Monoclinic LiCu2CoF7 from first principles

The starting structure is that of NaCu3F7 (C2/c), with the Cu on one of its sites replaced by Co, and Na replaced by Li.

VASP relaxed the atoms and the lattice in PBE+U, with PBE PAW potentials (Li_sv, F, Co, Cu), a 520 eV cutoff, Gaussian smearing of 0.05 eV, U = 3.32 eV on Co d and 4×4×4 k-points along the computed cell's own vectors. r2SCAN was run once at that geometry, with no U, from the same starting spins. The spins are collinear and spin–orbit coupling is left out, so no moment has an orbital part. An atom's moment is the part within a sphere round it, so the atoms' moments needn't add up to the cell's. In a test, such moments on V to Ni lay typically 0.2 to 0.4 μB from measured ordered moments. In a test, a search of spin orders like the one below ended with antiparallel spins for three in four known antiferromagnets, and with parallel ones for seven in eight ferromagnets.

Computing times, on virtual CPUs of a shared Intel Xeon server
Method | k-points | Work | Runs | Total CPU time
PBE+U (VASP) | 4×4×4 | 1 cell of 22 atoms, relaxed | 4 | 56 h
r2SCAN (VASP) | 4×4×4 | 1 cell of 22 atoms, fixed geometry | 1 | 13 h
A total includes any relaxation, mostly from another method's geometry, and further runs for band edges, spin states, other properties or references, whose cells and meshes can differ.

The PBE+U formation energy is against the pure elements, each relaxed by the same method but with no U on Co. It includes the fitted corrections of Wang et al. (2021) that the Materials Project uses: −0.462 eV for each F and −1.638 eV for each Co. In a test on known compounds, such values lay typically 0.05 eV per atom from measured enthalpies, and over 0.18 in one case of ten. It doesn't show whether the crystal is stable against other compounds.

The crystal is monoclinic, C2/c (No. 15), with a = 11.678 Å, b = 7.468 Å, c = 7.079 Å, β = 120.0°. These and the sites are of the conventional cell, and the computed one has 22 atoms.

Element | Site | Position | Spin moment in PBE+U (μB) | Spin moment in r2SCAN (μB)
Li | 4b | 0, 1/2, 0 | 0.00 | 0.00
F | 4e | 0, 0.1060, 3/4 | 0.08 | 0.10
F | 8f | 0.3590, 0.0459, 0.0812 | 0.08 | 0.06
F | 8f | 0.1751, 0.1660, 0.1863 | 0.13 | 0.12
F | 8f | 0.0882, 0.2252, 0.4951 | 0.10 | 0.10
Co | 4a | 0, 0, 0 | 2.85 | 2.85
Cu | 4d | 1/4, 3/4, 0 | 0.70 | 0.72
Cu | 4c | 1/4, 1/4, 0 | 0.69 | 0.73

Net spin moment of the 22-atom cell: PBE+U gives 10.00 μB, r2SCAN gives 10.00 μB
Formation energy: PBE+U gives −2.161 eV/atom
Volume: PBE+U gives 12.15 Å³ per atom

In PBE+U the state given has parallel spins, and a gap at the computed k-points. Its spins started with sizes of 4 μB on Co and 1 μB on Cu. The crystal was first relaxed from a start with parallel spins, and two other patterns of signs were then tried at that geometry. The first state is the one given. The nearest other had antiparallel spins that cancel, and lay 12 meV per atom of Co or Cu above it. An order that wasn't tried may lie lower. The relaxation kept the symmetry of the atoms and their starting spins. Any distortions of under 0.02 Å were then averaged out.